Crystal record: LiFeS2 (I-42d)

LiFeS2 was modelled from AgFeS2 (I-42d) by replacing Ag by Li.

Structure relaxed by HSE06 in the program VASP. Also run on that structure: G0W0@HSE06 (VASP).

Computing times, on virtual CPUs of a shared Intel Xeon server
Method | k-points | One run
HSE06 (VASP) | 3×3×3 | 9 min on 16 CPUs
r2SCAN (VASP) | 9×9×9 | 5.7 min on 16 CPUs
G0W0@HSE06 (VASP) | 2×2×2 | 17 min on 16 CPUs
evGW@r2SCAN (VASP) | 2×2×2 | 9.3 min on 16 CPUs
One run is the wall time to compute the 8-atom cell from scratch, at fixed geometry with those k-points, plus any analysis of its bands, orbitals and charges, which differs between methods. Semilocal runs correct the energies, forces and stresses of HSE06 (VASP) for a coarse k-mesh, and a single run's time leaves them out.

The G0W0@HSE06 gap is rough, as its basis and k-mesh aren't fully converged. The formation energy's elemental references include the S8 molecule. The HSE06 k-mesh is coarse, which can put its gap about 0.05 eV off. Bulk LiFeS2 was computed with one antiparallel order, which can lower its symmetry. At its relaxed geometry under PBEsol, the parallel order ends about 520 meV per magnetic atom higher, and no other order was tried. That test may not hold for HSE06, which finds much larger moments.

data_LiFeS2
_symmetry_space_group_name_H-M 'I-42d'
_symmetry_Int_Tables_number 122
_cell_length_a 5.564
_cell_length_b 5.564
_cell_length_c 10.347
_cell_angle_alpha 90
_cell_angle_beta 90
_cell_angle_gamma 90
loop_
_atom_site_label
_atom_site_fract_x
_atom_site_fract_y
_atom_site_fract_z
S1 0.25 0.2208 0.375
Fe1 0 0 0.5
Li1 0 0 0

Method | Band gap (eV) | Formation energy (eV/atom) | Volume per atom (Å³)
HSE06 | 2.54 | −0.957 | 20.02
G0W0@HSE06 | 3.39 | n/a | n/a

In HSE06 the gap is indirect. evGW@r2SCAN tends to overestimate gaps. The self-consistent evGW@r2SCAN in the program VASP gives a band gap of 3.60 eV. PBEsol in the program GPAW disagrees on the band gap, giving 0.32 eV. r2SCAN in the program VASP disagrees on the band gap, giving 1.26 eV. PBEsol+DMFT in the program w2dynamics has no result, as it moved more charge than its fixed density allows.

At 0 K, the machine-learned potential PET-OMat-S finds no imaginary vibration in a supercell of 64 atoms.